Relaxed structures: SnPt3SSe7

One point defect at a time was put into SnPt3SSe7: Pt vacancy (next to 1 S and 5 Se); Pt vacancy (next to 2 S and 4 Se). The perfect cell has 24 atoms. Its lattice was held, and the atoms relaxed.

A neutral Pt vacancy (next to 1 S and 5 Se) in SnPt3SSe7 (Pm), 24-atom cell, relaxed in PBE+D3(BJ):
23
Lattice="-6.5214 3.7689 0.0256 6.5214 3.7689 -0.0256 0.0413 3.7689 -10.2095" pbc="T T T"
Se -0.865 4.008 -9.238
Se -0.865 7.298 -9.238
Se 2.226 9.422 -9.006
Se 2.583 5.653 -8.777
Se -2.083 5.653 -6.659
Se 4.546 5.653 -6.684
Se 0.977 3.78 -6.442
Se 0.977 7.527 -6.442
Sn -3.229 3.755 -5.064
Sn 3.292 3.783 -5.09
Pt 0.006 5.653 -5.088
Pt 0.054 1.884 -5.047
Se -0.92 3.762 -3.694
Se -0.92 7.545 -3.694
Se -4.395 5.653 -3.482
Se 2.033 5.653 -3.478
S 3.917 5.653 -1.492
S -2.193 5.653 -1.206
Se 0.911 3.548 -1.049
Se -5.61 3.989 -1.024
Pt 3.282 3.776 -0.075
Pt -3.24 3.762 -0.05
Pt -0.039 5.653 -0.045

A neutral Pt vacancy (next to 2 S and 4 Se) in SnPt3SSe7 (Pm), 24-atom cell, relaxed in PBE+D3(BJ):
23
Lattice="-6.5214 3.7689 0.0256 6.5214 3.7689 -0.0256 0.0413 3.7689 -10.2095" pbc="T T T"
Pt 0.107 9.449 -10.134
Se 2.19 5.375 -9.254
Se -1.217 7.595 -9.069
Se 5.45 7.543 -8.92
Se 2.129 9.014 -8.754
Se -2.034 5.723 -6.569
Se 4.471 5.66 -6.597
Se 0.906 7.589 -6.551
Se 0.991 3.839 -6.501
Pt -0.023 1.934 -5.1
Pt -0.031 5.657 -5.065
Sn 3.22 7.575 -5.133
Sn 3.253 3.807 -5.027
Se -1.024 3.735 -3.666
Se -4.526 5.674 -3.573
Se 1.986 5.725 -3.576
Se -0.944 7.534 -3.6
S -1.868 5.938 -1.379
Se 1.034 3.784 -1.302
S -2.244 1.814 -1.14
Se -5.118 3.888 -0.893
Pt 3.311 3.651 -0.116
Pt -0.153 1.927 -0.02
